Tetragonal Zr4V4SnGe3 from first principles

This crystal was modelled from ZrVSi (P4/nmm) by replacing Si by Sn, then replacing 75% of the Sn by Ge in an ordered pattern.

How was it computed?
The geometry is from PBEsol (420 eV cutoff) under symmetry constraints. Values from the hybrid HSE12s and the machine-learned potential PET-MAD-S 1.6 follow a separate relaxation.

Computing times, on virtual CPUs of a shared AMD EPYC server
Method | k-points | One run
PBEsol | 6×6×6 | 46 s on 1 CPU
r2SCAN | 6×6×6 | 63 s on 1 CPU
HSE12s | 6×6×6 | 93 s on 8 CPUs
PET-MAD-S 1.6 | n/a | under 1 s on 1 CPU
One run is the wall time to compute the 12-atom cell from scratch, at fixed geometry with those k-points, plus any analysis of its bands, orbitals and charges, which differs between methods.

HSE12s tends to make a metal's bands too wide and its moments too large, so a GGA is often nearer to measurement. HSE12s is a refit of the screened hybrid HSE06, with more exact exchange of half the range. The density of states is a broadened average over interpolated bands, and can be 20% or more from the value at the Fermi level itself.

Where are the atoms?
The crystal is tetragonal (I4mm). Its primitive cell in extended XYZ format, in Å:
12
Lattice="-3.7307 3.7307 0 -3.7307 -3.7307 0 3.7307 0 7.3717" pbc="T T T"
Ge 1.865 0 5.543
Ge -1.865 0 5.543
Ge -3.731 -1.865 1.839
Sn -3.731 1.865 1.805
V 0 -3.667 7.328
V 0 -0.063 7.328
V 1.802 -1.865 7.328
V -1.802 -1.865 7.328
Zr -5.596 0 2.713
Zr -1.865 0 2.713
Zr 0 1.865 4.734
Zr 0 -1.865 4.77

What does the calculation predict?
Formation energy (eV/atom): PBEsol gives −0.621, PET-MAD-S 1.6 gives −0.629
Volume per atom (Å³): PBEsol gives 17.10, HSE12s gives 17.34, PET-MAD-S 1.6 gives 17.68
Bulk modulus (GPa): PBEsol gives 153, PET-MAD-S 1.6 gives 132
Density of states within 0.4 eV of E_F (states/eV per atom): PBEsol gives 0.54, HSE12s gives 0.35
Shear modulus (GPa): PBEsol gives 58, PET-MAD-S 1.6 gives 46

It has no band gap in PBEsol, and the states at the Fermi level are mainly V d and Zr d. It has none in HSE12s either.

What is known of its stability?
At 0 K, PBEsol finds no imaginary vibration at the zone centre. Its PBEsol energy of mixing from ZrVSn and ZrVGe in the P4/nmm structure is +20 meV/atom.